Relaxed structures: Ga7As2Sb5

One point defect at a time was put into Ga7As2Sb5: Ga vacancy (site 3 of 4); Sb vacancy (site 2 of 3). The perfect cell has 28 atoms. Its lattice was held, and the atoms relaxed.

Ga7As2Sb5 (I-4m2), relaxed in r2SCAN+rVV10:
{"group": "I-4m2", "cell": {"a": 4.234, "c": 41.655}, "sites": [["As", "4f", 0, 0.5, 0.532], ["Ga", "2b", 0, 0, 0.5], ["Ga", "4e", 0, 0, 0.0642], ["Ga", "4e", 0, 0, 0.2128], ["Ga", "4e", 0, 0, 0.3616], ["Sb", "2c", 0, 0.5, 0.25], ["Sb", "4f", 0, 0.5, 0.1013], ["Sb", "4f", 0, 0.5, 0.6756]]}

A neutral Ga vacancy (site 3 of 4) in Ga7As2Sb5 (I-4m2), 28-atom cell, relaxed in r2SCAN:
27
Lattice="4.2521 4.2521 0 4.2521 -4.2521 0 -2.126 2.126 -20.9251" pbc="T T T"
As 2.127 0.005 -19.687
As 2.126 4.247 -19.687
Ga 2.126 -2.126 -18.341
Ga 2.126 2.126 -18.335
Sb -0.002 2.124 -16.737
Sb 4.254 2.128 -16.737
Ga 0 0 -15.165
Ga 4.252 0 -15.174
Sb 2.13 0 -13.575
Sb 2.122 4.252 -13.575
Ga 2.126 -2.126 -11.999
Ga 2.126 2.126 -11.999
Sb 0 2.11 -10.409
Sb 4.252 2.142 -10.409
Ga 4.252 0 -8.859
Ga 0 0 -8.796
Sb 2.158 0 -7.244
Sb 6.346 0 -7.244
Ga 2.126 -2.126 -5.639
Ga 2.126 2.126 -5.639
Sb 4.252 -2.275 -4.064
Sb 4.252 2.275 -4.064
Ga 4.252 0 -2.609
As 2.076 0 -1.509
As 6.429 0 -1.509
Ga 2.126 -2.126 -0.166
Ga 2.126 2.126 -0.167

A neutral Ga vacancy (site 3 of 4) in Ga7As2Sb5 (I-4m2), 28-atom cell, relaxed in PBEsol:
27
Lattice="4.2426 4.2426 0 4.2426 -4.2426 0 -2.1213 2.1213 -20.8399" pbc="T T T"
As 2.122 0.014 -19.67
As 2.12 4.229 -19.67
Ga 2.121 -2.121 -18.323
Ga 2.121 2.121 -18.3
Sb -0.005 2.118 -16.702
Sb 4.248 2.125 -16.702
Ga 0 0 -15.115
Ga 4.243 0 -15.131
Sb 2.129 0.001 -13.519
Sb 2.114 4.241 -13.519
Ga 2.121 -2.121 -11.932
Ga 2.121 2.121 -11.93
Sb 0 2.091 -10.33
Sb 4.243 2.151 -10.33
Ga 4.243 0 -8.799
Ga 0 0 -8.679
Sb 2.179 0 -7.143
Sb 6.306 0 -7.143
Ga 2.121 -2.121 -5.534
Ga 2.121 2.121 -5.534
Sb 4.243 -2.408 -3.937
Sb 4.243 2.408 -3.937
Ga 4.243 0 -2.679
As 2.035 0 -1.606
As 6.45 0 -1.606
Ga 2.121 -2.121 -0.235
Ga 2.121 2.121 -0.236

A neutral Ga vacancy (site 3 of 4) in Ga7As2Sb5 (I-4m2), 28-atom cell, relaxed in r2SCAN+rVV10:
27
Lattice="4.2342 4.2342 0 4.2342 -4.2342 0 -2.1171 2.1171 -20.8277" pbc="T T T"
As 2.118 0.009 -19.617
As 2.116 4.225 -19.617
Ga 2.117 -2.117 -18.278
Ga 2.117 2.117 -18.264
Sb -0.003 2.114 -16.672
Sb 4.237 2.12 -16.672
Ga 0 0 -15.099
Ga 4.234 0 -15.111
Sb 2.123 0.001 -13.513
Sb 2.111 4.234 -13.513
Ga 2.117 -2.117 -11.939
Ga 2.117 2.117 -11.937
Sb 0 2.096 -10.349
Sb 4.235 2.138 -10.349
Ga 4.234 0 -8.811
Ga 0 0 -8.727
Sb 2.159 0 -7.186
Sb 6.31 0 -7.186
Ga 2.117 -2.117 -5.584
Ga 2.117 2.117 -5.584
Sb 4.234 -2.31 -4.005
Sb 4.234 2.31 -4.005
Ga 4.234 0 -2.614
As 2.047 0 -1.537
As 6.421 0 -1.537
Ga 2.117 -2.117 -0.189
Ga 2.117 2.117 -0.19

A neutral Sb vacancy (site 2 of 3) in Ga7As2Sb5 (I-4m2), 28-atom cell, relaxed in r2SCAN:
{"group": "C222", "cell": {"a": 6.013, "b": 41.85, "c": 6.013}, "sites": [["As", "4g", 0, 0.2171, 0], ["As", "4h", 0, 0.2826, 0.5], ["Ga", "4k", 0.25, 0.25, 0.2486], ["Ga", "8l", 0.2283, 0.0322, 0.7284], ["Ga", "8l", 0.2436, 0.3915, 0.2434], ["Ga", "8l", 0.2474, 0.1844, 0.7469], ["Sb", "2b", 0, 0.5, 0], ["Sb", "4g", 0, 0.0704, 0], ["Sb", "4g", 0, 0.3526, 0], ["Sb", "4h", 0, 0.1455, 0.5], ["Sb", "4h", 0, 0.4296, 0.5]]}

A neutral Sb vacancy (site 2 of 3) in Ga7As2Sb5 (I-4m2), 28-atom cell, relaxed in PBEsol:
{"group": "C222", "cell": {"a": 6.0, "b": 41.68, "c": 6.0}, "sites": [["As", "4g", 0, 0.2167, 0], ["As", "4h", 0, 0.2829, 0.5], ["Ga", "4k", 0.25, 0.25, 0.2477], ["Ga", "8l", 0.2195, 0.0302, 0.7201], ["Ga", "8l", 0.2407, 0.3928, 0.2407], ["Ga", "8l", 0.2461, 0.1837, 0.7452], ["Sb", "2b", 0, 0.5, 0], ["Sb", "4g", 0, 0.0689, 0], ["Sb", "4g", 0, 0.3531, 0], ["Sb", "4h", 0, 0.144, 0.5], ["Sb", "4h", 0, 0.4312, 0.5]]}

A neutral Sb vacancy (site 2 of 3) in Ga7As2Sb5 (I-4m2), 28-atom cell, relaxed in r2SCAN+rVV10:
{"group": "C222", "cell": {"a": 5.988, "b": 41.655, "c": 5.988}, "sites": [["As", "4g", 0, 0.217, 0], ["As", "4h", 0, 0.2827, 0.5], ["Ga", "4k", 0.25, 0.25, 0.2482], ["Ga", "8l", 0.2237, 0.0311, 0.7235], ["Ga", "8l", 0.2423, 0.3921, 0.242], ["Ga", "8l", 0.2469, 0.1841, 0.7461], ["Sb", "2b", 0, 0.5, 0], ["Sb", "4g", 0, 0.0696, 0], ["Sb", "4g", 0, 0.3528, 0], ["Sb", "4h", 0, 0.1448, 0.5], ["Sb", "4h", 0, 0.4303, 0.5]]}
